Relaxed structures: Ru4RhAl5

Films of Ru4RhAl5 were cut with (110) or (101) faces. Each has the bulk's composition, and bare surfaces. Indices refer to the conventional cell of the ordered crystal (P4/mmm). On the cubic axes of the simpler crystal in which Ru and Rh aren't told apart, (110) is of the type {110} and (101) is of the type {510}. The in-plane lattice was held at the bulk's, and all atoms relaxed.

The (110) surface of Ru4RhAl5 (P4/mmm), 8.4 Å film, relaxed in r2SCAN:
40
Lattice="14.9113 0 0 0 4.2153 0 0 0 19.3063" pbc="T T F"
Al 1.512 0 6.522
Al 4.484 0 6.535
Al 7.456 0 6.534
Al 10.428 0 6.535
Al 13.399 0 6.522
Ru 3.009 2.108 6.49
Ru 5.977 2.108 6.491
Ru 8.935 2.108 6.491
Ru 11.902 2.108 6.49
Rh 0 2.108 6.58
Rh 0 0 8.641
Ru 2.978 0 8.621
Ru 5.969 0 8.624
Ru 8.942 0 8.624
Ru 11.933 0 8.621
Al 1.538 2.108 8.576
Al 4.472 2.108 8.586
Al 7.456 2.108 8.589
Al 10.439 2.108 8.586
Al 13.373 2.108 8.576
Al 1.538 0 10.73
Al 4.472 0 10.72
Al 7.456 0 10.717
Al 10.439 0 10.72
Al 13.373 0 10.73
Rh 0 2.108 10.666
Ru 2.978 2.108 10.685
Ru 5.969 2.108 10.682
Ru 8.942 2.108 10.682
Ru 11.933 2.108 10.685
Rh 0 0 12.726
Ru 3.009 0 12.816
Ru 5.977 0 12.815
Ru 8.935 0 12.815
Ru 11.902 0 12.816
Al 1.512 2.108 12.784
Al 4.484 2.108 12.771
Al 7.456 2.108 12.772
Al 10.428 2.108 12.771
Al 13.399 2.108 12.784

The (110) surface of Ru4RhAl5 (P4/mmm), 8.4 Å film, relaxed in PBEsol:
40
Lattice="14.8699 0 0 0 4.2078 0 0 0 19.3063" pbc="T T F"
Al 1.499 0 6.502
Al 4.471 0 6.511
Al 7.435 0 6.51
Al 10.399 0 6.511
Al 13.371 0 6.502
Ru 3.004 2.104 6.521
Ru 5.957 2.104 6.519
Ru 8.913 2.104 6.519
Ru 11.866 2.104 6.521
Rh 0 2.104 6.593
Rh 0 0 8.638
Ru 2.973 0 8.617
Ru 5.956 0 8.621
Ru 8.914 0 8.621
Ru 11.897 0 8.617
Al 1.523 2.104 8.59
Al 4.462 2.104 8.602
Al 7.435 2.104 8.601
Al 10.407 2.104 8.602
Al 13.347 2.104 8.59
Al 1.523 0 10.716
Al 4.462 0 10.704
Al 7.435 0 10.706
Al 10.407 0 10.704
Al 13.347 0 10.716
Rh 0 2.104 10.668
Ru 2.973 2.104 10.689
Ru 5.956 2.104 10.685
Ru 8.914 2.104 10.685
Ru 11.897 2.104 10.689
Rh 0 0 12.714
Ru 3.004 0 12.785
Ru 5.957 0 12.787
Ru 8.913 0 12.787
Ru 11.866 0 12.785
Al 1.499 2.104 12.804
Al 4.471 2.104 12.795
Al 7.435 2.104 12.796
Al 10.399 2.104 12.795
Al 13.371 2.104 12.804

The (101) surface of Ru4RhAl5 (P4/mmm), 8.7 Å film, relaxed in r2SCAN:
30
Lattice="15.2062 0 0 0 2.9806 0 0 0 21.1648" pbc="T T F"
Al 0.907 1.49 6.607
Ru 9.046 0 6.707
Ru 11.518 0 7.243
Al 4.079 1.49 7.183
Rh 14.462 0 7.647
Al 7.201 1.49 7.774
Ru 2.296 0 8.031
Al 9.952 1.49 8.55
Ru 5.341 0 8.675
Al 12.777 1.49 8.898
Al 0.534 1.49 9.303
Ru 8.207 0 9.561
Al 3.505 1.49 9.845
Ru 11.146 0 10.186
Rh 14.04 0 10.582
Al 6.437 1.49 10.582
Ru 1.728 0 10.979
Al 9.369 1.49 11.32
Ru 4.667 0 11.604
Al 12.341 1.49 11.861
Al 0.097 1.49 12.267
Ru 7.533 0 12.49
Al 2.922 1.49 12.615
Ru 10.578 0 13.134
Al 5.673 1.49 13.391
Rh 13.618 0 13.518
Ru 1.357 0 13.922
Al 8.795 1.49 13.982
Ru 3.828 0 14.458
Al 11.967 1.49 14.558

The (101) surface of Ru4RhAl5 (P4/mmm), 8.7 Å film, relaxed in PBEsol:
30
Lattice="15.1647 0 0 0 2.9753 0 0 0 21.1648" pbc="T T F"
Al 0.907 1.488 6.605
Ru 9.041 0 6.728
Al 4.067 1.488 7.184
Ru 11.505 0 7.255
Rh 14.409 0 7.644
Al 7.168 1.488 7.754
Ru 2.286 0 8.051
Al 9.932 1.488 8.557
Ru 5.326 0 8.689
Al 12.755 1.488 8.902
Al 0.526 1.488 9.299
Ru 8.184 0 9.549
Al 3.501 1.488 9.852
Ru 11.122 0 10.187
Rh 14.002 0 10.582
Al 6.42 1.488 10.582
Ru 1.717 0 10.978
Al 9.338 1.488 11.313
Ru 4.655 0 11.615
Al 12.314 1.488 11.866
Al 0.084 1.488 12.263
Ru 7.514 0 12.475
Al 2.907 1.488 12.608
Ru 10.553 0 13.114
Al 5.671 1.488 13.411
Rh 13.595 0 13.52
Ru 1.334 0 13.91
Al 8.772 1.488 13.981
Ru 3.798 0 14.436
Al 11.932 1.488 14.56
